Orthorhombic InCrO3 from first principles

The starting structure is Materials Project mp-756147.

Method
VASP relaxed the atoms and the lattice in PBE+U, with PBE PAW potentials (O, Cr_pv, In_d), a 520 eV cutoff, Gaussian smearing of 0.05 eV, U = 3.7 eV on Cr d and 4×3×4 k-points along the computed cell's own vectors. r2SCAN was run once at that geometry, with no U, from the same starting spins. Its potential for Cr has the 3p shell in the core. The spins are collinear and spin–orbit coupling is left out, so no moment has an orbital part. An atom's moment is the part within a sphere round it, so the atoms' moments needn't add up to the cell's. In a test, such moments on V to Ni lay typically 0.2 to 0.4 μB from measured ordered moments. In a test, a search of spin orders like the one below ended with antiparallel spins for three in four known antiferromagnets, and with parallel ones for seven in eight ferromagnets.

Computing times, on virtual CPUs of a shared server
Method | k-points | Work | Runs | Total CPU time
PBE+U (VASP) | 4×3×4 | 1 cell of 20 atoms, relaxed | 6 | 68 min
r2SCAN (VASP) | 4×3×4 | 1 cell of 20 atoms, fixed geometry | 1 | 35 min
A total includes any relaxation, mostly from another method's geometry, and further runs for band edges, spin states, other properties or references, whose cells and meshes can differ.

The PBE+U formation energy is against the pure elements, each relaxed by the same method but with no U on Cr. It includes the fitted corrections of Wang et al. (2021) that the Materials Project uses: −0.687 eV for each O and −1.999 eV for each Cr. In a test on known compounds, such values lay typically 0.05 eV per atom from measured enthalpies, and over 0.18 in one case of ten. It doesn't show whether the crystal is stable against other compounds.

Results
Property | Method and value
Net spin moment of the 20-atom cell | PBE+U gives 0.00 μB, r2SCAN gives 0.00 μB
Formation energy | PBE+U gives −2.127 eV/atom
Volume | PBE+U gives 11.04 Å³ per atom

In PBE+U the state given has antiparallel spins that cancel, and a gap at the computed k-points. Its spins started with sizes of 4 μB on Cr. The crystal was first relaxed from a start with parallel spins, and two other patterns of signs were then tried at that geometry. The lower lay 3 meV per atom of Cr below the first state, so it was relaxed in its turn and is the one given. The first had parallel spins, with a net moment of 12.00 μB for this cell. So small a difference leaves the true order open. The relaxation kept the symmetry of the atoms and their starting spins. Any distortions of under 0.02 Å were then averaged out.

Structure
The crystal is orthorhombic (Pnma). Its 20-atom cell in fractional coordinates:
a, b, c = 5.441, 7.719, 5.256 Å; α, β, γ = 90°, 90°, 90°
O 0.5603 0.25 0.3742
O 0.0603 0.25 0.1258
O 0.9397 0.75 0.8742
O 0.4397 0.75 0.6258
O 0.8043 0.5676 0.3076
O 0.8043 0.9324 0.3076
O 0.3043 0.5676 0.1924
O 0.3043 0.9324 0.1924
O 0.6957 0.0676 0.8076
O 0.6957 0.4324 0.8076
O 0.1957 0.0676 0.6924
O 0.1957 0.4324 0.6924
Cr 0 0 0
Cr 0 0.5 0
Cr 0.5 0 0.5
Cr 0.5 0.5 0.5
In 0.0591 0.75 0.4794
In 0.5591 0.75 0.0206
In 0.4409 0.25 0.9794
In 0.9409 0.25 0.5206

Spin moments in μB, in the same order of atoms:
PBE+U: 0.00 0.00 0.00 0.00 0.00 0.00 0.00 0.00 0.00 0.00 0.00 0.00 2.91 −2.91 −2.91 2.91 0.00 0.00 0.00 0.00
r2SCAN: 0.00 0.00 0.00 0.00 0.00 0.00 0.00 0.00 0.00 0.00 0.00 0.00 2.84 −2.84 −2.84 2.84 0.00 0.00 0.00 0.00

Experiment
The measured lattice constant c is 5.1603 Å at 2 K (Ding et al., 2018), while PBE+U gives 5.256 Å. The measured lattice constant a is 5.3539 Å at 2 K (Ding et al., 2018), while PBE+U gives 5.441 Å. The measured lattice constant b is 7.5484 Å at 2 K (Ding et al., 2018), while PBE+U gives 7.719 Å. The measured ordered moment of Cr is 2.5 μB at 2 K (Ding et al., 2018; it includes the orbital moment), while PBE+U gives 2.91 μB.